Relaxed structures: HfZrSnSe6

In a sheet of HfZrSnSe6, every Hf atom was replaced by Ti, Nb or Pt. Each began in the structure of HfZrSnSe6, and the atoms and the in-plane lattice relaxed within its symmetry.

A sheet of TiZrSnSe6, relaxed in PBEsol:
9
Lattice="3.1998 -5.5423 0 3.1998 5.5423 0 0 0 16.126" pbc="T T F"
Se 4.231 -3.588 6.494
Se 1.176 -1.87 6.494
Se 4.192 -0.084 6.494
Ti 3.2 -1.847 8.063
Sn 0 0 8.063
Zr 3.2 1.847 8.063
Se 2.169 -3.588 9.632
Se 5.223 -1.87 9.632
Se 2.208 -0.084 9.632

A sheet of NbZrSnSe6, relaxed in PBEsol:
9
Lattice="3.2534 -5.635 0 3.2534 5.635 0 0 0 16.1555" pbc="T T F"
Se 4.334 -3.648 6.519
Se 1.18 -1.929 6.519
Se 4.246 -0.057 6.519
Nb 3.253 -1.878 8.078
Sn 0 0 8.078
Zr 3.253 1.878 8.078
Se 2.173 -3.648 9.637
Se 5.327 -1.929 9.637
Se 2.261 -0.057 9.637

A sheet of PtZrSnSe6, relaxed in PBEsol:
9
Lattice="3.2138 -5.5665 0 3.2138 5.5665 0 0 0 16.1339" pbc="T T F"
Se 4.212 -3.584 6.529
Se 1.218 -1.856 6.529
Se 4.211 -0.127 6.529
Pt 3.214 -1.856 8.067
Sn 0 0 8.067
Zr 3.214 1.856 8.067
Se 2.216 -3.584 9.605
Se 5.21 -1.856 9.605
Se 2.216 -0.127 9.605

A sheet of PtZrSnSe6, held on the lattice of HfZrSnSe6, relaxed in PBEsol:
9
Lattice="3.2594 -5.6455 0 3.2594 5.6455 0 0 0 16.1883" pbc="T T F"
Se 4.271 -3.629 6.584
Se 1.241 -1.884 6.584
Se 4.267 -0.132 6.584
Pt 3.259 -1.882 8.094
Sn 0 0 8.094
Zr 3.259 1.882 8.094
Se 2.248 -3.629 9.604
Se 5.278 -1.884 9.604
Se 2.252 -0.132 9.604
